Relaxed structures: WN

The crystal structure of WN was changed from WC type to NiAs type, rocksalt or wurtzite. The composition was held, and the atoms and the lattice relaxed within each structure's symmetry.

WN (P63/mmc), relaxed in LDA:
{"group": "P6_3/mmc", "cell": {"a": 2.809, "c": 5.711}, "sites": [["N", "2c", "1/3", "2/3", 0.25], ["W", "2a", 0, 0, 0]]}

WN (Fm-3m), unstable to distortion according to a learned potential, relaxed in LDA:
{"group": "Fm-3m", "cell": {"a": 4.285}, "sites": [["N", "4b", 0, 0, 0.5], ["W", "4a", 0, 0, 0]]}

WN (P63mc), relaxed in LDA:
{"group": "P6_3mc", "cell": {"a": 2.872, "c": 6.356}, "sites": [["N", "2b", "1/3", "2/3", 0.0322], ["W", "2b", "1/3", "2/3", 0.3428]]}
